Relaxed structures from a DFT study of interstitial C in TiO2 (P42/mnm)

They can include metastable forms and reference structures, such as a clean host or a free molecule. Learned potentials proposed many of the starting structures, and made any amorphous part.

A periodic cell (CO128Ti64, charge +4), relaxed in r2SCAN:
193
Lattice="-9.1927 -9.1927 0 9.1927 -9.1927 0 0 -9.1927 11.8124" pbc="T T T"
Ti -4.623 -13.773 0.031
O -3.197 -12.389 0.002
O 5.98 -12.399 0.016
O -6.001 -10.58 0.017
O 3.174 -10.592 0.003
O 7.777 -10.595 0.028
Ti 4.598 -9.213 0.028
O -7.802 -7.825 0.013
O 5.982 -7.802 0
O -1.411 -5.962 0.011
O 3.188 -5.987 0
O 1.396 -3.193 0.027
Ti -9.171 -9.226 0.067
Ti -0.038 -4.566 0.066
Ti -2.281 -11.465 1.412
Ti 2.255 -11.515 1.416
O -0.909 -17.497 1.478
Ti -2.286 -16.072 1.454
Ti 2.31 -16.085 1.493
O -3.7 -14.689 1.481
O 0.899 -14.692 1.466
O -5.497 -12.887 1.492
O -0.908 -12.895 1.454
O 3.654 -12.89 1.472
Ti -6.875 -11.483 1.525
Ti 6.852 -11.499 1.524
O -8.299 -10.102 1.502
O -3.675 -10.09 1.471
O 0.885 -10.082 1.454
O 5.475 -10.094 1.492
O -5.484 -8.301 1.495
O -0.921 -8.287 1.467
O 3.677 -8.29 1.481
Ti -2.333 -6.894 1.49
Ti 2.261 -6.912 1.458
O -3.73 -5.486 1.495
O 0.886 -5.482 1.479
O -0.916 -3.686 1.5
O -1.397 -15.21 2.949
Ti -0.028 -13.753 2.884
Ti 4.526 -13.748 2.939
O -3.2 -12.4 2.939
O 3.178 -10.579 2.939
Ti -4.549 -9.229 2.936
Ti -0.009 -9.233 2.885
Ti -0.026 -18.386 2.989
O -3.217 -16.985 2.951
O 1.392 -16.991 2.959
O 3.191 -15.195 2.959
Ti -4.614 -13.822 2.966
O -7.793 -12.391 2.966
O 1.359 -12.354 2.969
O 5.951 -12.384 2.971
O -5.973 -10.596 2.97
O -1.381 -10.626 2.968
O 7.77 -10.59 2.965
Ti 4.592 -9.158 2.963
O -3.212 -7.785 2.959
O 1.374 -7.768 2.95
O -1.415 -5.989 2.959
O 3.194 -5.994 2.951
Ti -0.004 -4.594 2.987
Ti -2.328 -11.616 4.347
Ti 2.299 -11.364 4.342
O 0.891 -19.283 4.438
O -0.916 -17.477 4.44
O 3.704 -17.509 4.419
Ti 2.333 -16.156 4.424
Ti -2.338 -16.108 4.396
O -3.698 -14.688 4.438
O 0.945 -14.679 4.41
O 5.467 -14.664 4.418
O -0.949 -12.982 4.41
O -5.487 -12.887 4.437
O 8.279 -12.89 4.439
O 5.466 -10.092 4.436
O 0.928 -9.996 4.409
O -0.964 -8.3 4.41
O 3.675 -8.289 4.436
Ti 2.309 -6.869 4.394
Ti -2.359 -6.823 4.425
O 0.891 -5.501 4.441
O 3.61 -12.883 4.469
Ti -6.897 -11.491 4.45
Ti 6.873 -11.488 4.451
O -3.631 -10.098 4.468
Ti 0.006 -14.022 5.803
Ti -0.025 -8.954 5.805
O 1.396 -21.585 5.911
O -1.419 -19.781 5.911
O 3.199 -19.78 5.912
Ti -4.586 -18.354 5.913
Ti -0.018 -18.385 5.916
O -3.208 -16.988 5.907
O 1.38 -16.975 5.904
O 5.968 -16.967 5.904
O -6.006 -15.182 5.908
O -1.432 -15.178 5.92
O 3.203 -15.207 5.905
Ti -4.634 -13.815 5.919
Ti 4.568 -13.807 5.881
Ti 9.185 -13.787 5.917
O -3.163 -12.382 5.932
O 5.971 -12.392 5.911
O 3.143 -10.596 5.932
Ti -4.597 -9.175 5.881
O 1.412 -7.801 5.921
O -1.403 -6.005 5.905
O 1.007 -12.168 5.951
O -1.027 -10.809 5.952
C -0.01 -11.489 6.647
O -0.688 -12.506 7.343
O 0.67 -10.473 7.343
O -0.914 -22.089 7.384
Ti -2.315 -20.686 7.376
Ti 2.288 -20.677 7.377
O -3.72 -19.29 7.39
O 0.89 -19.276 7.382
O -5.487 -17.468 7.39
O -0.913 -17.473 7.383
O 3.682 -17.486 7.386
Ti -6.899 -16.091 7.417
Ti -2.314 -16.073 7.416
Ti 2.305 -16.111 7.384
Ti 6.866 -16.069 7.382
O -8.301 -14.699 7.383
O -3.727 -14.704 7.39
O 5.488 -14.688 7.387
O 0.882 -14.644 7.363
O -5.496 -12.881 7.392
O 3.679 -12.912 7.374
O -3.701 -10.069 7.374
O -0.904 -8.336 7.362
Ti -2.544 -11.504 7.492
Ti 2.526 -11.474 7.49
Ti -0.016 -22.983 8.847
Ti -0.009 -18.381 8.848
O -7.809 -17.061 8.826
O -1.404 -15.111 8.825
O -3.216 -21.587 8.854
O 1.388 -21.585 8.856
O -1.412 -19.78 8.856
O 3.192 -19.779 8.855
Ti 4.559 -18.361 8.9
Ti -4.539 -18.332 8.868
O -3.185 -16.966 8.875
O 1.387 -16.968 8.858
O 5.983 -16.998 8.857
O -6.029 -15.206 8.878
O 3.188 -15.177 8.858
O 7.784 -15.206 8.858
Ti -4.675 -13.838 8.872
Ti 4.614 -13.821 8.897
O -3.2 -12.444 8.885
O 1.482 -12.428 8.884
O -1.503 -10.551 8.884
O 3.179 -10.534 8.884
Ti 0.121 -13.792 8.953
Ti -0.129 -9.182 8.956
O 0.884 -23.913 10.324
O -0.911 -22.094 10.329
O 3.68 -22.086 10.336
Ti -2.311 -20.69 10.306
Ti 2.285 -20.674 10.308
O -3.702 -19.279 10.336
O 0.888 -19.272 10.33
O 5.461 -19.298 10.345
O -5.498 -17.481 10.337
O -0.906 -17.452 10.323
O 3.685 -17.477 10.343
Ti 2.323 -16.089 10.334
Ti 6.849 -16.086 10.331
O -3.716 -14.691 10.337
O 5.485 -14.697 10.343
O -0.875 -12.86 10.325
O 3.71 -12.875 10.345
O 0.855 -10.12 10.325
O 8.273 -17.495 10.356
Ti -6.941 -16.144 10.361
Ti -2.27 -16.026 10.354
O 0.899 -14.678 10.356
Ti -2.278 -11.477 10.412
Ti 2.269 -11.509 10.414
O -1.407 -24.39 11.801
Ti 0.001 -23.016 11.771
O 1.377 -21.587 11.795
O -1.401 -19.777 11.794
Ti -4.605 -18.361 11.803
Ti -0.021 -18.35 11.772
O -3.2 -16.964 11.799
O 1.384 -16.975 11.802
O -6.014 -15.208 11.801
Ti -4.606 -13.808 11.806

A periodic cell (CO52Ti26, charge +4), relaxed in r2SCAN:
79
Lattice="9.1927 0 -2.9531 0 4.5963 -8.8593 4.5963 9.1927 0" pbc="T T T"
O 8.287 5.511 -10.363
Ti 11.452 11.533 -10.394
O 10.038 12.899 -10.369
Ti 6.903 6.91 -10.292
O 10.064 8.25 -10.283
O 8.307 10.086 -10.344
Ti 9.088 4.639 -8.905
O 1.363 5.991 -8.852
O 5.996 5.963 -8.877
O 3.138 7.798 -8.856
O 7.766 7.807 -8.853
Ti 9.217 9.262 -8.857
O 10.577 10.587 -8.852
O 7.739 12.357 -8.874
O 12.342 12.418 -8.851
Ti 4.65 4.543 -8.808
O 10.578 5.976 -8.845
Ti 4.593 9.045 -8.818
O 5.978 10.543 -8.847
O 5.433 3.643 -7.369
O 3.664 5.464 -7.392
O 8.312 5.518 -7.36
Ti 6.949 6.938 -7.374
Ti 11.419 6.939 -7.385
O 5.427 8.255 -7.355
O 3.694 10.112 -7.407
O 8.255 10.107 -7.38
O 12.844 10.125 -7.373
Ti 11.47 11.515 -7.396
O 5.441 12.88 -7.382
Ti 2.323 6.792 -7.35
O 10.008 8.278 -7.333
Ti 6.821 11.591 -7.349
Ti 9.308 4.547 -6.035
O 5.947 5.907 -5.986
Ti 9.083 9.302 -5.99
O 3.144 3.174 -5.887
O 7.755 3.258 -5.894
Ti 4.468 4.547 -5.871
O 10.653 5.914 -5.92
O 3.141 7.801 -5.898
O 7.632 7.828 -5.877
O 12.293 7.832 -5.861
Ti 4.471 9.275 -5.948
O 10.568 10.54 -5.864
O 5.969 10.562 -5.9
Ti 6.914 2.351 -4.471
O 0.873 3.665 -4.459
Ti 6.426 6.855 -4.534
O 8.285 0.923 -4.409
Ti 2.232 2.184 -4.409
O 5.448 3.664 -4.441
O 10.013 3.711 -4.434
O 3.732 5.524 -4.419
Ti 11.653 6.72 -4.437
O 5.366 8.299 -4.409
O 8.284 10.065 -4.398
O 8.48 5.94 -4.336
O 9.778 7.874 -4.33
C 8.794 7.132 -3.933
O 7.966 7.703 -3.109
O 6.018 1.406 -2.964
O 7.767 3.258 -2.979
Ti 4.571 4.49 -2.972
O 6.001 5.948 -2.954
O 12.337 7.809 -2.989
O 1.35 1.391 -2.94
O 3.154 3.176 -2.947
O 10.647 5.913 -2.912
Ti 4.484 9.218 -2.928
Ti 9.252 4.457 -2.831
Ti 9.188 9.485 -2.815
Ti 2.212 2.35 -1.454
O 5.478 3.65 -1.479
O 3.748 5.456 -1.476
O 5.487 8.272 -1.516
O 3.639 0.92 -1.431
Ti 6.799 6.774 -1.369
Ti 4.612 9.192 -0.045

A periodic cell (CO52Ti26, charge +4), relaxed in r2SCAN:
79
Lattice="9.1927 0 -2.9531 0 4.5963 -8.8593 4.5963 9.1927 0" pbc="T T T"
Ti 6.687 6.87 -10.398
O 10.136 8.358 -10.365
Ti 11.406 11.497 -10.396
O 8.222 10.012 -10.3
O 10.067 12.89 -10.297
O 8.367 5.557 -9.994
O 1.35 6.027 -8.851
O 10.201 6.177 -8.855
O 3.203 7.769 -8.869
Ti 4.541 9.271 -8.87
Ti 9.304 9.264 -8.855
O 5.954 10.585 -8.862
O 7.791 12.33 -8.864
Ti 9.304 4.002 -8.847
Ti 4.532 4.609 -8.841
O 5.903 6.037 -8.839
C 8.817 6.272 -8.845
O 8.134 7.485 -8.843
O 10.541 10.613 -8.847
O 12.379 12.264 -8.844
O 8.369 5.554 -7.704
Ti 2.312 6.97 -7.456
O 5.557 12.858 -7.472
O 5.463 3.702 -7.392
O 5.511 8.33 -7.384
O 10.153 8.349 -7.356
O 8.228 9.979 -7.4
O 3.637 10.055 -7.384
O 12.833 10.059 -7.372
Ti 6.957 11.386 -7.399
O 3.594 5.454 -7.341
Ti 6.686 6.892 -7.286
Ti 11.537 6.969 -7.312
Ti 11.362 11.496 -7.309
O 3.206 3.125 -5.909
O 7.766 3.224 -5.936
Ti 4.501 4.536 -5.9
O 5.97 5.948 -5.905
O 10.556 6.032 -5.904
O 3.179 7.732 -5.912
O 7.799 7.717 -5.92
Ti 9.159 9.073 -5.893
Ti 4.521 9.22 -5.89
O 10.55 10.605 -5.871
O 5.88 10.686 -5.899
Ti 9.272 4.615 -5.811
Ti 6.935 2.306 -4.47
O 5.496 8.299 -4.452
Ti 2.361 2.189 -4.413
O 5.479 3.695 -4.403
O 10.083 3.71 -4.443
O 3.617 5.454 -4.445
O 8.261 5.466 -4.424
Ti 6.857 6.883 -4.389
Ti 11.488 6.88 -4.393
O 10.078 8.278 -4.417
O 8.272 10.025 -4.42
O 12.884 10.088 -4.434
O 0.971 3.663 -4.324
Ti 4.576 4.582 -2.995
O 5.948 6.002 -2.953
O 10.546 6.013 -2.961
Ti 4.587 9.222 -3.011
O 5.995 1.346 -2.94
O 1.387 1.375 -2.945
O 7.786 3.138 -2.915
O 3.21 3.158 -2.939
Ti 9.088 4.556 -2.92
O 7.785 7.743 -2.943
O 3.208 7.771 -2.937
O 12.358 7.831 -2.905
Ti 9.165 9.111 -2.936
O 3.654 0.869 -1.479
Ti 2.316 2.265 -1.504
O 5.507 3.708 -1.455
O 3.657 5.488 -1.472
Ti 6.882 6.858 -1.457
O 5.485 8.304 -1.454
Ti 4.665 9.193 -0.079

A periodic cell (CO52Ti26, charge +4), relaxed in HSE06:
79
Lattice="9.1927 0 -2.9531 0 4.5963 -8.8593 4.5963 9.1927 0" pbc="T T T"
O 8.284 5.428 -10.33
Ti 7.11 6.867 -10.32
O 10.09 8.282 -10.334
O 8.275 10.03 -10.313
O 10.138 12.828 -10.319
Ti 11.526 11.467 -10.244
Ti 9.299 4.542 -8.884
O 10.586 5.998 -8.9
O 5.814 6.105 -8.947
Ti 4.631 4.429 -8.803
O 7.8 7.734 -8.829
O 3.39 7.755 -8.838
Ti 9.242 9.196 -8.817
Ti 4.599 9.398 -8.771
O 6.011 10.628 -8.823
O 10.577 10.569 -8.82
O 7.819 12.314 -8.83
O 12.394 12.324 -8.832
O 0.927 3.713 -7.399
O 3.644 5.424 -7.408
O 8.241 5.426 -7.407
Ti 11.349 6.883 -7.377
Ti 6.781 6.952 -7.409
O 10.064 8.276 -7.362
O 8.269 10.062 -7.359
O 5.503 3.702 -7.334
Ti 2.377 6.996 -7.349
O 5.537 8.362 -7.338
O 12.875 10.05 -7.343
O 3.7 10.074 -7.324
Ti 11.517 11.444 -7.328
Ti 6.912 11.472 -7.342
Ti 9.028 4.61 -6.003
O 7.748 3.138 -5.859
Ti 4.58 4.685 -5.927
O 10.552 5.941 -5.9
O 5.964 6.026 -5.904
O 7.775 7.75 -5.912
O 3.18 7.76 -5.943
Ti 9.107 9.234 -5.86
O 10.522 10.6 -5.882
O 3.183 3.168 -5.813
Ti 4.719 9.206 -5.801
O 6.006 10.621 -5.83
Ti 6.953 6.887 -4.458
Ti 6.703 2.344 -4.402
Ti 2.363 2.37 -4.385
O 10.036 3.468 -4.421
O 0.902 3.697 -4.404
O 5.494 3.764 -4.43
O 8.303 5.437 -4.43
O 3.667 5.508 -4.442
Ti 11.38 6.761 -4.409
O 5.509 8.327 -4.366
O 10.089 8.277 -4.435
O 12.713 9.946 -4.386
O 8.229 10.022 -4.373
O 7.771 3.136 -2.967
Ti 4.609 4.82 -3.008
O 10.569 5.924 -2.962
O 3.146 7.72 -2.966
Ti 9.251 9.021 -2.95
Ti 13.636 9.061 -2.993
O 3.37 3.162 -2.929
Ti 9.119 4.635 -2.853
O 6.016 6.026 -2.943
O 7.823 7.715 -2.942
O 12.367 7.707 -2.931
Ti 4.385 9.076 -2.903
O 5.78 1.508 -2.814
O 1.174 1.588 -2.596
O 3.668 0.667 -1.456
C 1.059 2.201 -1.467
Ti 4.175 2.399 -1.464
O 5.495 3.747 -1.46
O 3.698 5.515 -1.458
Ti 6.864 6.974 -1.466
O 5.459 8.258 -1.465
O 1.175 1.582 -0.348

A periodic cell (CO52Ti26, charge +2), relaxed in HSE06:
79
Lattice="9.1927 0 -2.9531 0 4.5963 -8.8593 4.5963 9.1927 0" pbc="T T T"
O 8.364 5.513 -10.382
Ti 6.952 6.92 -10.356
O 10.091 8.269 -10.364
O 8.301 10.116 -10.315
Ti 11.433 11.478 -10.263
O 10.104 12.876 -10.343
C 2.888 4.877 -9.25
O 7.576 12.718 -9.025
Ti 9.29 4.634 -8.865
O 1.793 5.603 -8.917
O 10.618 6.013 -8.876
O 6.042 6.066 -8.869
O 3.184 7.756 -8.872
O 7.816 7.81 -8.859
Ti 4.622 9.192 -8.853
O 6.037 10.603 -8.858
Ti 9.221 9.142 -8.838
O 10.613 10.583 -8.85
O 12.356 12.394 -8.849
Ti 4.757 4.69 -8.748
O 8.308 5.498 -7.395
Ti 6.881 6.955 -7.385
O 5.482 8.298 -7.373
O 10.07 8.302 -7.375
O 3.717 10.082 -7.384
O 12.895 10.091 -7.389
O 8.327 10.15 -7.414
Ti 11.536 11.53 -7.381
O 5.453 12.84 -7.364
O 5.488 3.648 -7.308
Ti 11.497 6.863 -7.272
Ti 2.39 7.01 -7.26
Ti 6.806 11.452 -7.323
O 3.816 5.616 -7.174
Ti 9.077 4.602 -5.961
O 3.164 3.189 -5.917
O 7.788 3.189 -5.886
Ti 4.574 4.587 -5.894
O 6.07 6.002 -5.898
O 10.591 5.98 -5.887
O 3.182 7.832 -5.861
O 7.791 7.832 -5.927
Ti 4.554 9.226 -5.889
Ti 9.213 9.285 -5.932
O 6.01 10.593 -5.918
O 10.623 10.578 -5.874
Ti 6.907 6.963 -4.523
O 8.345 0.916 -4.384
Ti 2.332 2.263 -4.427
Ti 6.857 2.272 -4.391
O 0.89 3.719 -4.432
O 5.497 3.678 -4.375
O 10.054 3.687 -4.4
O 3.693 5.48 -4.38
O 8.31 5.5 -4.435
Ti 11.492 6.793 -4.418
O 5.497 8.324 -4.429
O 10.068 8.281 -4.431
O 8.3 10.09 -4.43
O 1.375 1.452 -2.97
Ti 4.651 4.593 -2.969
O 5.984 5.99 -2.997
O 7.795 7.738 -2.959
O 12.365 7.764 -2.956
Ti 9.256 9.059 -2.996
Ti 13.642 9.055 -2.962
O 5.993 1.395 -2.919
O 3.198 3.187 -2.949
O 7.78 3.212 -2.949
Ti 9.132 4.67 -2.935
O 10.585 5.984 -2.947
O 3.152 7.789 -2.945
Ti 4.626 9.217 -2.938
Ti 2.232 2.531 -1.555
Ti 6.818 6.806 -1.599
O 3.469 0.734 -1.546
O 5.504 3.717 -1.464
O 3.696 5.477 -1.457
O 5.417 8.229 -1.539

A periodic cell (CO52Ti26), relaxed in HSE06:
79
Lattice="9.1927 0 -2.9531 0 4.5963 -8.8593 4.5963 9.1927 0" pbc="T T T"
Ti 7.066 6.856 -10.378
Ti 11.574 11.508 -10.361
O 8.34 5.489 -10.322
O 10.13 8.379 -10.332
O 8.324 10.116 -10.333
O 10.099 12.963 -10.323
C 7.09 13.346 -9.483
Ti 9.201 4.615 -8.902
O 10.593 6.021 -8.881
O 6.019 6.059 -8.878
O 3.231 7.795 -8.871
O 7.819 7.816 -8.866
Ti 4.683 9.202 -8.875
Ti 9.262 9.182 -8.923
O 12.387 12.415 -8.856
Ti 4.966 13.706 -8.941
Ti 4.89 4.654 -8.757
O 1.295 6.191 -8.792
O 10.59 10.647 -8.848
O 5.97 10.657 -8.812
O 7.858 12.47 -8.735
O 8.308 5.511 -7.391
Ti 2.356 6.913 -7.362
O 5.505 8.33 -7.392
O 10.058 8.311 -7.39
O 3.695 10.1 -7.38
O 8.306 10.126 -7.373
O 12.861 10.113 -7.443
Ti 11.505 11.476 -7.399
O 0.946 3.689 -7.322
O 5.533 3.728 -7.332
O 3.733 5.522 -7.349
Ti 11.383 6.856 -7.325
Ti 6.965 6.974 -7.331
Ti 6.864 11.371 -7.254
O 12.257 7.84 -5.972
O 3.195 3.182 -5.858
O 7.799 3.195 -5.897
Ti 9.13 4.602 -5.936
O 6.013 6.038 -5.935
O 10.587 6.001 -5.892
O 3.191 7.806 -5.898
O 7.799 7.83 -5.924
Ti 4.526 9.134 -5.913
Ti 9.187 9.273 -5.944
O 6.009 10.585 -5.853
O 10.612 10.597 -5.903
Ti 4.495 4.616 -5.845
O 5.462 8.318 -4.456
O 8.33 0.924 -4.425
Ti 6.948 2.244 -4.405
O 0.915 3.712 -4.403
O 5.492 3.708 -4.434
O 10.094 3.76 -4.431
O 3.678 5.48 -4.412
O 8.3 5.507 -4.443
Ti 6.801 6.921 -4.429
Ti 11.647 6.883 -4.419
O 10.102 8.311 -4.436
O 8.327 10.083 -4.407
Ti 2.284 2.313 -4.329
Ti 9.259 9.06 -3.066
O 7.811 3.206 -2.962
Ti 4.704 4.553 -2.964
Ti 9.17 4.756 -2.953
O 6.002 5.975 -3.032
O 10.599 6.056 -2.969
O 7.817 7.785 -3.021
Ti 4.501 9.234 -2.963
O 1.385 1.414 -2.923
O 5.994 1.428 -2.92
O 3.243 3.121 -2.887
O 12.419 7.775 -2.939
O 5.184 8.1 -1.722
O 5.531 3.753 -1.465
O 3.719 5.502 -1.494
Ti 6.866 6.953 -1.496
Ti 2.184 2.446 -1.423
O 3.301 0.558 -1.147

A periodic cell (CO52Ti26, charge +3, net moment 1 μB), relaxed in HSE06:
79
Lattice="9.1927 0 -2.9531 0 4.5963 -8.8593 4.5963 9.1927 0" pbc="T T T"
O 8.282 5.433 -10.336
Ti 7.123 6.876 -10.309
O 10.091 8.284 -10.336
O 8.276 10.032 -10.312
O 10.144 12.827 -10.328
Ti 11.523 11.46 -10.24
O 5.828 6.107 -8.952
Ti 9.296 4.536 -8.882
O 10.585 5.995 -8.905
Ti 4.625 4.414 -8.826
O 7.812 7.736 -8.823
O 3.392 7.765 -8.827
Ti 9.232 9.188 -8.812
Ti 4.624 9.421 -8.784
O 6.008 10.636 -8.841
O 10.577 10.569 -8.819
O 7.831 12.318 -8.849
O 12.397 12.325 -8.843
O 0.921 3.726 -7.41
O 5.523 3.713 -7.352
O 3.65 5.44 -7.429
O 8.229 5.436 -7.413
Ti 6.752 6.938 -7.39
Ti 11.353 6.881 -7.398
Ti 2.388 7.002 -7.368
O 10.072 8.27 -7.368
O 8.279 10.053 -7.365
O 5.529 8.353 -7.348
O 3.685 10.066 -7.333
O 12.879 10.059 -7.341
Ti 6.932 11.499 -7.265
Ti 11.509 11.451 -7.319
Ti 9.01 4.622 -6.011
O 7.748 3.145 -5.858
O 3.216 3.202 -5.905
Ti 4.518 4.62 -5.943
O 10.55 5.938 -5.903
O 5.964 6.029 -5.901
O 3.174 7.756 -5.94
O 7.775 7.753 -5.908
Ti 9.088 9.219 -5.862
O 5.966 10.597 -5.914
O 10.531 10.601 -5.89
Ti 4.716 9.223 -5.813
Ti 6.913 6.876 -4.454
Ti 6.695 2.33 -4.39
O 10.038 3.474 -4.408
O 0.871 3.714 -4.411
O 5.487 3.754 -4.437
O 8.301 5.437 -4.427
O 3.664 5.501 -4.446
Ti 11.377 6.755 -4.421
O 5.509 8.333 -4.363
O 10.104 8.271 -4.438
O 12.711 9.95 -4.387
O 8.261 10.007 -4.38
Ti 2.295 2.322 -4.29
O 7.774 3.141 -2.97
Ti 4.593 4.792 -3.015
O 10.565 5.924 -2.968
O 3.149 7.72 -2.972
Ti 9.231 9.013 -2.967
Ti 13.63 9.049 -2.992
Ti 9.116 4.641 -2.855
O 6.014 6.019 -2.945
O 7.825 7.715 -2.945
O 12.369 7.705 -2.931
Ti 4.382 9.072 -2.907
O 5.794 1.513 -2.814
O 3.41 3.187 -2.847
O 1.168 1.592 -2.569
O 3.677 0.673 -1.464
O 3.704 5.529 -1.46
O 5.457 8.266 -1.469
C 1.061 2.209 -1.445
Ti 4.206 2.404 -1.439
O 5.521 3.759 -1.44
Ti 6.862 6.965 -1.447
O 1.181 1.59 -0.327

A periodic cell (CO52Ti26, charge +4), relaxed in DD-RSH-CAM:
79
Lattice="9.1927 0 -2.9531 0 4.5963 -8.8593 4.5963 9.1927 0" pbc="T T T"
O 8.29 5.427 -10.335
Ti 7.103 6.842 -10.318
O 10.09 8.283 -10.332
O 8.282 10.032 -10.317
Ti 11.511 11.463 -10.251
O 10.125 12.82 -10.318
Ti 9.289 4.546 -8.881
O 10.592 5.999 -8.903
O 5.824 6.106 -8.948
Ti 4.624 4.434 -8.803
O 7.794 7.735 -8.836
O 3.405 7.751 -8.836
Ti 9.236 9.194 -8.819
Ti 4.603 9.393 -8.765
O 6.009 10.63 -8.822
O 10.578 10.568 -8.819
O 7.812 12.318 -8.831
O 12.386 12.322 -8.837
O 0.914 3.708 -7.397
O 3.657 5.433 -7.403
O 8.254 5.428 -7.402
Ti 11.353 6.879 -7.38
Ti 6.785 6.967 -7.403
O 10.06 8.279 -7.364
O 8.278 10.064 -7.357
O 5.498 3.699 -7.341
Ti 2.383 6.999 -7.344
O 5.536 8.37 -7.332
O 12.875 10.049 -7.337
O 3.709 10.084 -7.326
Ti 11.516 11.447 -7.331
Ti 6.911 11.474 -7.342
Ti 9.035 4.609 -6.001
O 7.74 3.147 -5.865
Ti 4.592 4.684 -5.93
O 10.555 5.944 -5.902
O 5.968 6.027 -5.907
O 3.174 7.764 -5.937
O 7.769 7.758 -5.909
Ti 9.122 9.234 -5.86
O 10.53 10.603 -5.876
O 3.182 3.173 -5.82
Ti 4.717 9.223 -5.8
O 6.015 10.623 -5.825
Ti 6.944 6.889 -4.458
Ti 2.375 2.379 -4.393
Ti 6.715 2.355 -4.402
O 10.012 3.454 -4.421
O 0.903 3.699 -4.409
O 5.496 3.769 -4.433
O 8.306 5.436 -4.429
O 3.68 5.509 -4.441
Ti 11.383 6.76 -4.409
O 5.498 8.325 -4.367
O 10.08 8.268 -4.429
O 12.72 9.936 -4.388
O 8.241 10.028 -4.376
O 7.763 3.135 -2.952
Ti 4.611 4.812 -3.009
O 10.565 5.919 -2.964
O 3.138 7.717 -2.965
Ti 9.239 9.025 -2.955
Ti 13.63 9.05 -2.994
O 3.386 3.154 -2.929
Ti 9.121 4.627 -2.856
O 6.012 6.027 -2.943
O 7.815 7.716 -2.941
O 12.357 7.704 -2.931
Ti 4.382 9.069 -2.907
O 5.79 1.507 -2.816
O 1.169 1.588 -2.59
O 3.7 0.675 -1.455
C 1.048 2.196 -1.468
Ti 4.174 2.4 -1.462
O 5.478 3.741 -1.457
O 3.711 5.518 -1.459
Ti 6.86 6.968 -1.465
O 5.444 8.251 -1.465
O 1.169 1.581 -0.357

A periodic cell (CO52Ti26, charge +2), relaxed in DD-RSH-CAM:
79
Lattice="9.1927 0 -2.9531 0 4.5963 -8.8593 4.5963 9.1927 0" pbc="T T T"
O 8.365 5.503 -10.383
Ti 6.948 6.92 -10.355
O 10.091 8.274 -10.361
O 8.3 10.111 -10.32
Ti 11.433 11.48 -10.266
O 10.104 12.88 -10.347
C 2.9 4.876 -9.255
O 7.575 12.72 -9.035
Ti 9.277 4.635 -8.863
O 1.811 5.6 -8.925
O 10.619 6.019 -8.875
O 6.045 6.073 -8.866
O 3.179 7.754 -8.872
O 7.815 7.807 -8.861
O 6.038 10.611 -8.859
Ti 4.618 9.194 -8.85
Ti 9.215 9.15 -8.842
O 10.608 10.589 -8.85
O 12.354 12.39 -8.849
Ti 4.763 4.693 -8.749
O 8.31 5.495 -7.393
Ti 6.889 6.956 -7.382
O 5.484 8.305 -7.374
O 10.068 8.308 -7.375
O 3.717 10.077 -7.381
O 8.321 10.144 -7.412
O 12.897 10.089 -7.388
Ti 11.527 11.524 -7.379
O 5.453 12.844 -7.364
O 5.49 3.658 -7.304
Ti 11.491 6.865 -7.28
Ti 2.4 7.001 -7.259
Ti 6.803 11.453 -7.318
O 3.813 5.612 -7.17
Ti 9.084 4.599 -5.955
O 3.162 3.186 -5.915
O 7.787 3.185 -5.888
Ti 4.578 4.588 -5.888
O 6.069 6.009 -5.899
O 10.593 5.984 -5.889
O 3.181 7.828 -5.859
O 7.79 7.828 -5.923
Ti 4.56 9.219 -5.889
Ti 9.213 9.279 -5.929
O 6.008 10.597 -5.914
O 10.621 10.584 -5.875
Ti 6.907 6.955 -4.516
O 8.345 0.905 -4.384
Ti 2.328 2.266 -4.429
Ti 6.859 2.278 -4.394
O 0.887 3.721 -4.434
O 5.494 3.683 -4.374
O 10.057 3.69 -4.402
O 3.696 5.478 -4.379
O 8.311 5.494 -4.435
Ti 11.488 6.798 -4.423
O 5.495 8.325 -4.43
O 10.067 8.285 -4.431
O 8.302 10.088 -4.429
O 1.377 1.456 -2.967
Ti 4.647 4.598 -2.963
O 5.986 5.992 -2.995
O 7.794 7.737 -2.963
O 12.364 7.756 -2.955
Ti 13.643 9.042 -2.965
Ti 9.253 9.063 -2.996
O 5.997 1.399 -2.921
O 3.196 3.185 -2.948
O 7.78 3.206 -2.949
Ti 9.143 4.662 -2.935
O 10.585 5.989 -2.947
O 3.15 7.782 -2.943
Ti 4.617 9.216 -2.944
Ti 2.234 2.527 -1.559
Ti 6.819 6.812 -1.597
O 3.472 0.732 -1.549
O 5.502 3.722 -1.462
O 3.698 5.474 -1.456
O 5.414 8.232 -1.54
